Relaxed structures: Ca2RuO4

Hydrostatic pressure was applied to Ca2RuO4. The atoms and the lattice relaxed at each pressure.

Ca2RuO4 (Cmce), spin-polarized, unstable to distortion according to a learned potential, relaxed in r2SCAN (VASP):
{"group": "Cmce", "cell": {"a": 12.515, "b": 5.287, "c": 5.289}, "sites": [["Ca", "8d", 0.153, 0, 0.5], ["O", "8d", 0.1651, 0, 0], ["O", "8f", 0, 0.1837, 0.3162], ["Ru", "4a", 0, 0, 0]]}

Ca2RuO4 (Cmce), at 4 GPa, spin-polarized, relaxed in r2SCAN (VASP):
{"group": "Cmce", "cell": {"a": 12.45, "b": 5.237, "c": 5.238}, "sites": [["Ca", "8d", 0.1536, 0, 0.5], ["O", "8d", 0.1655, 0, 0], ["O", "8f", 0, 0.1814, 0.3185], ["Ru", "4a", 0, 0, 0]]}

Ca2RuO4 (Cmce), at 4 GPa, spin-polarized, relaxed in PBEsol (VASP) (doubtful):
{"group": "Cmce", "cell": {"a": 12.375, "b": 5.188, "c": 5.19}, "sites": [["Ca", "8d", 0.154, 0, 0.5], ["O", "8d", 0.166, 0, 0], ["O", "8f", 0, 0.1822, 0.3177], ["Ru", "4a", 0, 0, 0]]}

Ca2RuO4 (Cmce), at 8 GPa, spin-polarized, relaxed in r2SCAN (VASP):
{"group": "Cmce", "cell": {"a": 12.391, "b": 5.191, "c": 5.193}, "sites": [["Ca", "8d", 0.1541, 0, 0.5], ["O", "8d", 0.1657, 0, 0], ["O", "8f", 0, 0.1793, 0.3205], ["Ru", "4a", 0, 0, 0]]}

Ca2RuO4 (Cmce), at 8 GPa, spin-polarized, relaxed in PBEsol (VASP) (doubtful):
{"group": "Cmce", "cell": {"a": 12.305, "b": 5.146, "c": 5.148}, "sites": [["Ca", "8d", 0.1544, 0, 0.5], ["O", "8d", 0.1662, 0, 0], ["O", "8f", 0, 0.1804, 0.3195], ["Ru", "4a", 0, 0, 0]]}

Ca2RuO4 (Cmce), at 12 GPa, spin-polarized, relaxed in r2SCAN (VASP):
{"group": "Cmce", "cell": {"a": 12.336, "b": 5.15, "c": 5.152}, "sites": [["Ca", "8d", 0.1546, 0, 0.5], ["O", "8d", 0.1659, 0, 0], ["O", "8f", 0, 0.1774, 0.3224], ["Ru", "4a", 0, 0, 0]]}

Ca2RuO4 (Cmce), at 12 GPa, spin-polarized, relaxed in PBEsol (VASP) (doubtful):
{"group": "Cmce", "cell": {"a": 12.247, "b": 5.107, "c": 5.109}, "sites": [["Ca", "8d", 0.1547, 0, 0.5], ["O", "8d", 0.1664, 0, 0], ["O", "8f", 0, 0.1787, 0.3212], ["Ru", "4a", 0, 0, 0]]}

Ca2RuO4 (Cmce), at 16 GPa, spin-polarized, relaxed in r2SCAN (VASP):
{"group": "Cmce", "cell": {"a": 12.284, "b": 5.113, "c": 5.115}, "sites": [["Ca", "8d", 0.1549, 0, 0.5], ["O", "8d", 0.1661, 0, 0], ["O", "8f", 0, 0.1757, 0.3241], ["Ru", "4a", 0, 0, 0]]}

Ca2RuO4 (Cmce), at 16 GPa, spin-polarized, relaxed in PBEsol (VASP) (doubtful):
{"group": "Cmce", "cell": {"a": 12.193, "b": 5.072, "c": 5.073}, "sites": [["Ca", "8d", 0.155, 0, 0.5], ["O", "8d", 0.1666, 0, 0], ["O", "8f", 0, 0.1772, 0.3228], ["Ru", "4a", 0, 0, 0]]}
